Crystal record: W4CoCuAl10 (Pmmm)

The starting structure is that of W2CuAl5 (P4/mmm), with 1/2 of the Cu replaced by Co in one ordered arrangement.

How was it computed?
Our DFT code relaxed the cell in PBEsol, with our DFT code's soft PAW datasets, plane waves to 420 eV, Gaussian smearing of 0.1 eV. That geometry also served for r2SCAN (VASP) and MS-B86bl (VASP). A copy was also relaxed with the machine-learned potential PET-OMat-S.

Computing times, on virtual CPUs of a shared Intel Xeon server
Method | k-points | One run
PBEsol (our DFT code) | 8×4×4 | 73 s on 4 CPUs
r2SCAN (VASP) | 8×4×4 | not given
MS-B86bl (VASP) | 8×4×4 | not given
HSE06 (our DFT code) | 8×4×4 | 2.6 min on 8 CPUs
HSEsol (our DFT code) | 8×4×4 | 2.5 min on 8 CPUs
PET-OMat-S | n/a | under 1 s on 1 CPU
PBEsol+DMFT (w2dynamics) | 10×6×4 | not given
One run is the wall time to compute the 16-atom cell from scratch, at fixed geometry with those k-points, plus any analysis of its bands, orbitals and charges, which differs between methods. DMFT's k-points and times are for primitive cells, which can have fewer atoms, and one run covers its bands and all the iterations of its loop.

MS-B86bl is a meta-GGA “made simple”, meant for molecules on metals. The density of states is a broadened average over interpolated bands, and can be 20% or more from the value at the Fermi level itself. The spins were started parallel, and another order may lie lower.

Where are the atoms?
{"space_group": "Pmmm (No. 47)", "abc_angstrom": [3.751, 7.477, 8.189], "angles": [90, 90, 90], "sites": [["Al", "4u", 0, 0.2479, 0.2608], ["Al", "2s", 0.5, 0, 0.2597], ["Al", "2o", 0.5, 0.2498, 0], ["Al", "2t", 0.5, 0.5, 0.2623], ["Co", "1c", 0, 0, 0.5], ["Cu", "1g", 0, 0.5, 0.5], ["W", "1a", 0, 0, 0], ["W", "2p", 0.5, 0.2441, 0.5], ["W", "1e", 0, 0.5, 0]]}

What does the calculation predict?
Formation energy (eV/atom): PBEsol gives −0.111, PET-OMat-S gives −0.099
Bulk modulus (GPa): PBEsol gives 166, PET-OMat-S gives 149
Density of states within 0.4 eV of E_F (states/eV per atom): PBEsol gives 0.36, r2SCAN gives 0.23, MS-B86bl gives 0.27
Shear modulus (GPa): PBEsol gives 103, PET-OMat-S gives 94

What is known of its stability?
At 0 K, PBEsol finds no imaginary vibration at the zone centre.